Computed properties of Ti2WMoS8 (Imm2)

This crystal was built from V2WMoS8 (Imm2; itself made from MoS2 by substitution) by replacing V by Ti.

How was it computed?
rev-vdW-DF2: plane-wave DFT (VASP), gave the structure

Computing times, on virtual CPUs of a shared Intel Xeon server
Method | k-points | One run
rev-vdW-DF2 (VASP) | 10×10×10 | not given
OFR2 (VASP) | 10×10×10 | not given
r2SCAN+D3(BJ) (VASP) | 10×10×10 | not given
HSE06+D3(BJ) (VASP) | 5×5×5 | not given
PBEsol+DMFT (w2dynamics) | 10×10×10 | 13 min on 16 CPUs
One run is the wall time to compute the 12-atom cell from scratch, at fixed geometry with those k-points, plus any analysis of its bands, orbitals and charges, which differs between methods. DMFT's k-points and times are for primitive cells, which can have fewer atoms, and one run covers its bands and all the iterations of its loop.

The formation energy's elemental references include the S8 molecule. The density of states is a broadened average over interpolated bands, and can be 20% or more from the value at the Fermi level itself.

Where are the atoms?
The crystal is orthorhombic (Imm2). Its primitive cell in POSCAR format:
Ti2WMoS8
1.0
-3.2383 0 0
0 0 -5.6117
1.6192 -12.15 -2.8058
S Ti Mo W
8 2 1 1
Direct
0.8128 0.5204 0.6256
0.4363 0.2297 0.8726
0.6871 0.6467 0.3742
0.5637 0.1023 0.1274
0.3129 0.0208 0.6258
0.9364 0.7307 0.8728
0.1872 0.1461 0.3744
0.0636 0.6034 0.1272
0.2498 0.4168 0.4996
0.7502 0.9164 0.5004
0 0.3322 0
0.5 0.8344 0

What does the calculation predict?
Property | rev-vdW-DF2
Formation energy (eV/atom) | −1.150
Volume per atom (Å³) | 18.40
Density of states within 0.4 eV of E_F (states/eV per atom) | 0.29

It has no band gap in rev-vdW-DF2, and the states at the Fermi level are mainly Ti d. Dynamical mean-field theory (PBEsol+DMFT in w2dynamics; U = 3.7 eV and J = 0.57 eV on Ti d; a static U of 3 eV on S p) describes the paramagnet at 600 K. Such results depend on U and J, and some true Mott insulators stay metals. The paramagnet is a Fermi liquid. It has a mass enhancement of 1.1 and no large unscreened d moment.